Relaxed structures: Li6CoBi2

In Li6CoBi2, every Bi atom was replaced by As, Sn, Sb or Pb. Each began in the structure of Li6CoBi2, and the atoms and the lattice relaxed within its symmetry.

Li6CoSn2 (P-62m), held on the lattice of Li6CoBi2, spin-polarized, relaxed in PBEsol (VASP):
{"group": "P-62m", "cell": {"a": 7.906, "c": 3.085}, "sites": [["Co", "1b", 0, 0, 0.5], ["Li", "3f", 0, 0.2757, 0], ["Li", "3g", 0, 0.6399, 0.5], ["Sn", "2c", "1/3", "2/3", 0]]}
